Relaxed structures: InAl5As3P3

Hydrostatic pressure was applied to InAl5As3P3. The atoms and the lattice relaxed at each pressure.

InAl5As3P3 (P3m1), relaxed in HSE06 (VASP):
{"group": "P3m1", "cell": {"a": 3.986, "c": 19.587}, "sites": [["Al", "1a", 0, 0, 0.004], ["Al", "1a", 0, 0, 0.4896], ["Al", "1b", "1/3", "2/3", 0.1628], ["Al", "1c", "2/3", "1/3", 0.3309], ["Al", "1c", "2/3", "1/3", 0.8454], ["As", "1b", "1/3", "2/3", 0.5319], ["As", "1c", "2/3", "1/3", 0.2055], ["As", "1c", "2/3", "1/3", 0.721], ["In", "1b", "1/3", "2/3", 0.6658], ["P", "1a", 0, 0, 0.3685], ["P", "1a", 0, 0, 0.8829], ["P", "1b", "1/3", "2/3", 0.0418]]}

InAl5As3P3 (P3m1), relaxed in PBEsol+D3(BJ) (GPAW):
{"group": "P3m1", "cell": {"a": 3.954, "c": 19.409}, "sites": [["Al", "1a", 0, 0, 0.004], ["Al", "1a", 0, 0, 0.4898], ["Al", "1b", "1/3", "2/3", 0.1627], ["Al", "1c", "2/3", "1/3", 0.3312], ["Al", "1c", "2/3", "1/3", 0.8456], ["As", "1b", "1/3", "2/3", 0.5322], ["As", "1c", "2/3", "1/3", 0.2057], ["As", "1c", "2/3", "1/3", 0.7209], ["In", "1b", "1/3", "2/3", 0.6655], ["P", "1a", 0, 0, 0.3685], ["P", "1a", 0, 0, 0.8826], ["P", "1b", "1/3", "2/3", 0.0414]]}

InAl5As3P3 (P3m1), relaxed in r2SCAN50 (VASP):
{"group": "P3m1", "cell": {"a": 3.947, "c": 19.432}, "sites": [["Al", "1a", 0, 0, 0.0037], ["Al", "1a", 0, 0, 0.4902], ["Al", "1b", "1/3", "2/3", 0.1631], ["Al", "1c", "2/3", "1/3", 0.3309], ["Al", "1c", "2/3", "1/3", 0.8445], ["As", "1b", "1/3", "2/3", 0.5324], ["As", "1c", "2/3", "1/3", 0.2057], ["As", "1c", "2/3", "1/3", 0.7203], ["In", "1b", "1/3", "2/3", 0.6657], ["P", "1a", 0, 0, 0.369], ["P", "1a", 0, 0, 0.8824], ["P", "1b", "1/3", "2/3", 0.0419]]}

InAl5As3P3 (P3m1), at 1.5 GPa, relaxed in HSE06 (VASP):
{"group": "P3m1", "cell": {"a": 3.961, "c": 19.471}, "sites": [["Al", "1a", 0, 0, 0.0041], ["Al", "1a", 0, 0, 0.4895], ["Al", "1b", "1/3", "2/3", 0.1628], ["Al", "1c", "2/3", "1/3", 0.3309], ["Al", "1c", "2/3", "1/3", 0.8456], ["As", "1b", "1/3", "2/3", 0.5318], ["As", "1c", "2/3", "1/3", 0.2055], ["As", "1c", "2/3", "1/3", 0.7211], ["In", "1b", "1/3", "2/3", 0.6656], ["P", "1a", 0, 0, 0.3684], ["P", "1a", 0, 0, 0.8829], ["P", "1b", "1/3", "2/3", 0.0418]]}

InAl5As3P3 (P3m1), at 1.5 GPa, relaxed in PBEsol (Quantum ESPRESSO):
{"group": "P3m1", "cell": {"a": 3.959, "c": 19.443}, "sites": [["Al", "1a", 0, 0, 0.0042], ["Al", "1a", 0, 0, 0.4895], ["Al", "1b", "1/3", "2/3", 0.1626], ["Al", "1c", "2/3", "1/3", 0.3311], ["Al", "1c", "2/3", "1/3", 0.8459], ["As", "1b", "1/3", "2/3", 0.5319], ["As", "1c", "2/3", "1/3", 0.2055], ["As", "1c", "2/3", "1/3", 0.7213], ["In", "1b", "1/3", "2/3", 0.6654], ["P", "1a", 0, 0, 0.3683], ["P", "1a", 0, 0, 0.8829], ["P", "1b", "1/3", "2/3", 0.0415]]}

InAl5As3P3 (P3m1), at 1.5 GPa, relaxed in r2SCAN (VASP):
{"group": "P3m1", "cell": {"a": 3.962, "c": 19.477}, "sites": [["Al", "1a", 0, 0, 0.0042], ["Al", "1a", 0, 0, 0.4895], ["Al", "1b", "1/3", "2/3", 0.1628], ["Al", "1c", "2/3", "1/3", 0.3308], ["Al", "1c", "2/3", "1/3", 0.8456], ["As", "1b", "1/3", "2/3", 0.5316], ["As", "1c", "2/3", "1/3", 0.2055], ["As", "1c", "2/3", "1/3", 0.7213], ["In", "1b", "1/3", "2/3", 0.6654], ["P", "1a", 0, 0, 0.3683], ["P", "1a", 0, 0, 0.883], ["P", "1b", "1/3", "2/3", 0.0419]]}

InAl5As3P3 (P3m1), at 1.5 GPa, relaxed in PBEsol+D3(BJ) (GPAW):
{"group": "P3m1", "cell": {"a": 3.93, "c": 19.295}, "sites": [["Al", "1a", 0, 0, 0.0041], ["Al", "1a", 0, 0, 0.4897], ["Al", "1b", "1/3", "2/3", 0.1627], ["Al", "1c", "2/3", "1/3", 0.3312], ["Al", "1c", "2/3", "1/3", 0.8457], ["As", "1b", "1/3", "2/3", 0.5321], ["As", "1c", "2/3", "1/3", 0.2057], ["As", "1c", "2/3", "1/3", 0.7211], ["In", "1b", "1/3", "2/3", 0.6653], ["P", "1a", 0, 0, 0.3683], ["P", "1a", 0, 0, 0.8826], ["P", "1b", "1/3", "2/3", 0.0414]]}

InAl5As3P3 (P3m1), at 1.5 GPa, relaxed in r2SCAN50 (VASP):
{"group": "P3m1", "cell": {"a": 3.926, "c": 19.33}, "sites": [["Al", "1a", 0, 0, 0.0038], ["Al", "1a", 0, 0, 0.4901], ["Al", "1b", "1/3", "2/3", 0.1631], ["Al", "1c", "2/3", "1/3", 0.3309], ["Al", "1c", "2/3", "1/3", 0.8447], ["As", "1b", "1/3", "2/3", 0.5324], ["As", "1c", "2/3", "1/3", 0.2058], ["As", "1c", "2/3", "1/3", 0.7205], ["In", "1b", "1/3", "2/3", 0.6656], ["P", "1a", 0, 0, 0.3688], ["P", "1a", 0, 0, 0.8824], ["P", "1b", "1/3", "2/3", 0.0419]]}

InAl5As3P3 (P3m1), at 3 GPa, relaxed in HSE06 (VASP):
{"group": "P3m1", "cell": {"a": 3.939, "c": 19.364}, "sites": [["Al", "1a", 0, 0, 0.0042], ["Al", "1a", 0, 0, 0.4895], ["Al", "1b", "1/3", "2/3", 0.1628], ["Al", "1c", "2/3", "1/3", 0.3309], ["Al", "1c", "2/3", "1/3", 0.8457], ["As", "1b", "1/3", "2/3", 0.5318], ["As", "1c", "2/3", "1/3", 0.2056], ["As", "1c", "2/3", "1/3", 0.7213], ["In", "1b", "1/3", "2/3", 0.6654], ["P", "1a", 0, 0, 0.3683], ["P", "1a", 0, 0, 0.8829], ["P", "1b", "1/3", "2/3", 0.0417]]}

InAl5As3P3 (P3m1), at 3 GPa, relaxed in PBEsol (Quantum ESPRESSO):
{"group": "P3m1", "cell": {"a": 3.935, "c": 19.332}, "sites": [["Al", "1a", 0, 0, 0.0042], ["Al", "1a", 0, 0, 0.4894], ["Al", "1b", "1/3", "2/3", 0.1626], ["Al", "1c", "2/3", "1/3", 0.3311], ["Al", "1c", "2/3", "1/3", 0.846], ["As", "1b", "1/3", "2/3", 0.5318], ["As", "1c", "2/3", "1/3", 0.2056], ["As", "1c", "2/3", "1/3", 0.7215], ["In", "1b", "1/3", "2/3", 0.6652], ["P", "1a", 0, 0, 0.3681], ["P", "1a", 0, 0, 0.8829], ["P", "1b", "1/3", "2/3", 0.0415]]}

InAl5As3P3 (P3m1), at 3 GPa, relaxed in r2SCAN (VASP):
{"group": "P3m1", "cell": {"a": 3.94, "c": 19.371}, "sites": [["Al", "1a", 0, 0, 0.0042], ["Al", "1a", 0, 0, 0.4894], ["Al", "1b", "1/3", "2/3", 0.1628], ["Al", "1c", "2/3", "1/3", 0.3308], ["Al", "1c", "2/3", "1/3", 0.8458], ["As", "1b", "1/3", "2/3", 0.5315], ["As", "1c", "2/3", "1/3", 0.2056], ["As", "1c", "2/3", "1/3", 0.7215], ["In", "1b", "1/3", "2/3", 0.6653], ["P", "1a", 0, 0, 0.3683], ["P", "1a", 0, 0, 0.883], ["P", "1b", "1/3", "2/3", 0.0418]]}

InAl5As3P3 (P3m1), at 3 GPa, relaxed in PBEsol+D3(BJ) (GPAW):
{"group": "P3m1", "cell": {"a": 3.908, "c": 19.19}, "sites": [["Al", "1a", 0, 0, 0.0041], ["Al", "1a", 0, 0, 0.4897], ["Al", "1b", "1/3", "2/3", 0.1627], ["Al", "1c", "2/3", "1/3", 0.3312], ["Al", "1c", "2/3", "1/3", 0.8459], ["As", "1b", "1/3", "2/3", 0.532], ["As", "1c", "2/3", "1/3", 0.2057], ["As", "1c", "2/3", "1/3", 0.7213], ["In", "1b", "1/3", "2/3", 0.6651], ["P", "1a", 0, 0, 0.3682], ["P", "1a", 0, 0, 0.8826], ["P", "1b", "1/3", "2/3", 0.0413]]}

InAl5As3P3 (P3m1), at 3 GPa, relaxed in r2SCAN50 (VASP):
{"group": "P3m1", "cell": {"a": 3.906, "c": 19.236}, "sites": [["Al", "1a", 0, 0, 0.0039], ["Al", "1a", 0, 0, 0.4901], ["Al", "1b", "1/3", "2/3", 0.1631], ["Al", "1c", "2/3", "1/3", 0.3309], ["Al", "1c", "2/3", "1/3", 0.8448], ["As", "1b", "1/3", "2/3", 0.5323], ["As", "1c", "2/3", "1/3", 0.2058], ["As", "1c", "2/3", "1/3", 0.7206], ["In", "1b", "1/3", "2/3", 0.6654], ["P", "1a", 0, 0, 0.3687], ["P", "1a", 0, 0, 0.8825], ["P", "1b", "1/3", "2/3", 0.0419]]}

InAl5As3P3 (P3m1), at 6 GPa, relaxed in HSE06 (VASP):
{"group": "P3m1", "cell": {"a": 3.898, "c": 19.172}, "sites": [["Al", "1a", 0, 0, 0.0043], ["Al", "1a", 0, 0, 0.4893], ["Al", "1b", "1/3", "2/3", 0.1628], ["Al", "1c", "2/3", "1/3", 0.3309], ["Al", "1c", "2/3", "1/3", 0.846], ["As", "1b", "1/3", "2/3", 0.5316], ["As", "1c", "2/3", "1/3", 0.2056], ["As", "1c", "2/3", "1/3", 0.7217], ["In", "1b", "1/3", "2/3", 0.6651], ["P", "1a", 0, 0, 0.3681], ["P", "1a", 0, 0, 0.8829], ["P", "1b", "1/3", "2/3", 0.0417]]}

InAl5As3P3 (P3m1), at 6 GPa, relaxed in PBEsol (Quantum ESPRESSO):
{"group": "P3m1", "cell": {"a": 3.893, "c": 19.131}, "sites": [["Al", "1a", 0, 0, 0.0044], ["Al", "1a", 0, 0, 0.4893], ["Al", "1b", "1/3", "2/3", 0.1626], ["Al", "1c", "2/3", "1/3", 0.3311], ["Al", "1c", "2/3", "1/3", 0.8464], ["As", "1b", "1/3", "2/3", 0.5317], ["As", "1c", "2/3", "1/3", 0.2056], ["As", "1c", "2/3", "1/3", 0.7219], ["In", "1b", "1/3", "2/3", 0.6649], ["P", "1a", 0, 0, 0.3679], ["P", "1a", 0, 0, 0.8829], ["P", "1b", "1/3", "2/3", 0.0414]]}

InAl5As3P3 (P3m1), at 6 GPa, relaxed in r2SCAN (VASP):
{"group": "P3m1", "cell": {"a": 3.899, "c": 19.179}, "sites": [["Al", "1a", 0, 0, 0.0043], ["Al", "1a", 0, 0, 0.4893], ["Al", "1b", "1/3", "2/3", 0.1628], ["Al", "1c", "2/3", "1/3", 0.3308], ["Al", "1c", "2/3", "1/3", 0.846], ["As", "1b", "1/3", "2/3", 0.5314], ["As", "1c", "2/3", "1/3", 0.2056], ["As", "1c", "2/3", "1/3", 0.7219], ["In", "1b", "1/3", "2/3", 0.6649], ["P", "1a", 0, 0, 0.3681], ["P", "1a", 0, 0, 0.883], ["P", "1b", "1/3", "2/3", 0.0417]]}

InAl5As3P3 (P3m1), at 6 GPa, relaxed in PBEsol+D3(BJ) (GPAW):
{"group": "P3m1", "cell": {"a": 3.868, "c": 18.999}, "sites": [["Al", "1a", 0, 0, 0.0043], ["Al", "1a", 0, 0, 0.4895], ["Al", "1b", "1/3", "2/3", 0.1627], ["Al", "1c", "2/3", "1/3", 0.3313], ["Al", "1c", "2/3", "1/3", 0.8462], ["As", "1b", "1/3", "2/3", 0.5319], ["As", "1c", "2/3", "1/3", 0.2058], ["As", "1c", "2/3", "1/3", 0.7217], ["In", "1b", "1/3", "2/3", 0.6648], ["P", "1a", 0, 0, 0.368], ["P", "1a", 0, 0, 0.8827], ["P", "1b", "1/3", "2/3", 0.0412]]}

InAl5As3P3 (P3m1), at 6 GPa, relaxed in r2SCAN50 (VASP):
{"group": "P3m1", "cell": {"a": 3.869, "c": 19.063}, "sites": [["Al", "1a", 0, 0, 0.004], ["Al", "1a", 0, 0, 0.4899], ["Al", "1b", "1/3", "2/3", 0.1631], ["Al", "1c", "2/3", "1/3", 0.3308], ["Al", "1c", "2/3", "1/3", 0.8451], ["As", "1b", "1/3", "2/3", 0.5322], ["As", "1c", "2/3", "1/3", 0.2058], ["As", "1c", "2/3", "1/3", 0.721], ["In", "1b", "1/3", "2/3", 0.6651], ["P", "1a", 0, 0, 0.3685], ["P", "1a", 0, 0, 0.8826], ["P", "1b", "1/3", "2/3", 0.0419]]}
